Relaxed structures: Fe2IrRh3Pt3

Biaxial strain was applied to Fe2IrRh3Pt3 in the (010) plane. Positive strain is tensile. Indices refer to the conventional cell of the ordered crystal (Cm). The atoms and the rest of the lattice relaxed, so that the only stress is the imposed one.

Fe2IrRh3Pt3 (Cm), +0.5% biaxial strain in the (010) plane, spin-polarized, not the ground state, relaxed in PBEsol:
{"group": "Cm", "cell": {"a": 8.482, "b": 3.8, "c": 8.076, "beta": 108.01}, "sites": [["Fe", "2a", 0.1684, 0.5, 0.2196], ["Fe", "2a", 0.3318, 0, 0.7806], ["Ir", "2a", 0.1654, 0.5, 0.8907], ["Pt", "2a", 0.1705, 0.5, 0.558], ["Pt", "2a", 0.33, 0, 0.4415], ["Pt", "2a", 0.499, 0.5, 0.9999], ["Rh", "2a", 0.0053, 0, 0.6712], ["Rh", "2a", 0.3333, 0, 0.109], ["Rh", "2a", 0.4962, 0.5, 0.3296]]}

Fe2IrRh3Pt3 (Cm), +1% biaxial strain in the (010) plane, spin-polarized, not the ground state, relaxed in PBEsol:
{"group": "Cm", "cell": {"a": 8.525, "b": 3.778, "c": 8.116, "beta": 108.01}, "sites": [["Fe", "2a", 0.1685, 0.5, 0.2195], ["Fe", "2a", 0.3315, 0, 0.7807], ["Ir", "2a", 0.166, 0.5, 0.8903], ["Pt", "2a", 0.1705, 0.5, 0.5585], ["Pt", "2a", 0.33, 0, 0.441], ["Pt", "2a", 0.499, 0.5, 0.9998], ["Rh", "2a", 0.0048, 0, 0.6714], ["Rh", "2a", 0.3327, 0, 0.1093], ["Rh", "2a", 0.4969, 0.5, 0.3295]]}

Fe2IrRh3Pt3 (Cm), +1.5% biaxial strain in the (010) plane, spin-polarized, not the ground state, relaxed in PBEsol:
{"group": "Cm", "cell": {"a": 8.567, "b": 3.756, "c": 8.156, "beta": 108.01}, "sites": [["Fe", "2a", 0.1687, 0.5, 0.2195], ["Fe", "2a", 0.3313, 0, 0.7808], ["Ir", "2a", 0.1665, 0.5, 0.8899], ["Pt", "2a", 0.1707, 0.5, 0.5591], ["Pt", "2a", 0.33, 0, 0.4405], ["Pt", "2a", 0.4989, 0.5, 0.9998], ["Rh", "2a", 0.0043, 0, 0.6716], ["Rh", "2a", 0.3321, 0, 0.1096], ["Rh", "2a", 0.4976, 0.5, 0.3293]]}

Fe2IrRh3Pt3 (Cm), +1.5% biaxial strain in the (010) plane, other dimensions held, spin-polarized, not the ground state, relaxed in PBEsol:
{"group": "Cm", "cell": {"a": 8.567, "b": 3.821, "c": 8.156, "beta": 108.01}, "sites": [["Fe", "2a", 0.1685, 0.5, 0.2193], ["Fe", "2a", 0.3316, 0, 0.7809], ["Ir", "2a", 0.1653, 0.5, 0.8907], ["Pt", "2a", 0.1706, 0.5, 0.5583], ["Pt", "2a", 0.3301, 0, 0.4414], ["Pt", "2a", 0.4988, 0.5, 0.9997], ["Rh", "2a", 0.0056, 0, 0.6712], ["Rh", "2a", 0.333, 0, 0.1087], ["Rh", "2a", 0.4964, 0.5, 0.3298]]}
